Relaxed structures: Nb2Cr2CN

A uniaxial stress strained Nb2Cr2CN along [100]. Positive strain is tensile. The atoms and the rest of the lattice relaxed, so that the only stress is the imposed one.

Nb2Cr2CN (P4mm), -3% uniaxial strain along [100], relaxed in PBEsol (VASP):
{"group": "Pmm2", "cell": {"a": 2.946, "b": 3.073, "c": 7.246}, "sites": [["C", "1d", 0.5, 0.5, 0.143], ["Cr", "1a", 0, 0, 0.5816], ["Cr", "1d", 0.5, 0.5, 0.4202], ["N", "1a", 0, 0, 0.8551], ["Nb", "1a", 0, 0, 0.1681], ["Nb", "1d", 0.5, 0.5, 0.8321]]}

Nb2Cr2CN (P4mm), -1.5% uniaxial strain along [100], relaxed in PBEsol (VASP):
{"group": "Pmm2", "cell": {"a": 2.991, "b": 3.054, "c": 7.231}, "sites": [["C", "1d", 0.5, 0.5, 0.1433], ["Cr", "1a", 0, 0, 0.5815], ["Cr", "1d", 0.5, 0.5, 0.4203], ["N", "1a", 0, 0, 0.8549], ["Nb", "1a", 0, 0, 0.1676], ["Nb", "1d", 0.5, 0.5, 0.8324]]}

Nb2Cr2CN (P4mm), +1.5% uniaxial strain along [100], relaxed in PBEsol (VASP):
{"group": "Pmm2", "cell": {"a": 3.021, "b": 3.082, "c": 7.193}, "sites": [["C", "1d", 0.5, 0.5, 0.8557], ["Cr", "1a", 0, 0, 0.419], ["Cr", "1d", 0.5, 0.5, 0.5792], ["N", "1a", 0, 0, 0.1456], ["Nb", "1a", 0, 0, 0.8337], ["Nb", "1d", 0.5, 0.5, 0.1667]]}

Nb2Cr2CN (P4mm), +3% uniaxial strain along [100], relaxed in PBEsol (VASP):
{"group": "Pmm2", "cell": {"a": 3.006, "b": 3.128, "c": 7.168}, "sites": [["C", "1d", 0.5, 0.5, 0.855], ["Cr", "1a", 0, 0, 0.4195], ["Cr", "1d", 0.5, 0.5, 0.5788], ["N", "1a", 0, 0, 0.146], ["Nb", "1a", 0, 0, 0.8347], ["Nb", "1d", 0.5, 0.5, 0.1661]]}

Nb2Cr2CN (P4mm), +3% uniaxial strain along [100], other dimensions held, relaxed in PBEsol (VASP):
{"group": "Pmm2", "cell": {"a": 3.037, "b": 3.128, "c": 7.214}, "sites": [["C", "1d", 0.5, 0.5, 0.8548], ["Cr", "1a", 0, 0, 0.4192], ["Cr", "1d", 0.5, 0.5, 0.579], ["N", "1a", 0, 0, 0.1463], ["Nb", "1a", 0, 0, 0.835], ["Nb", "1d", 0.5, 0.5, 0.1658]]}
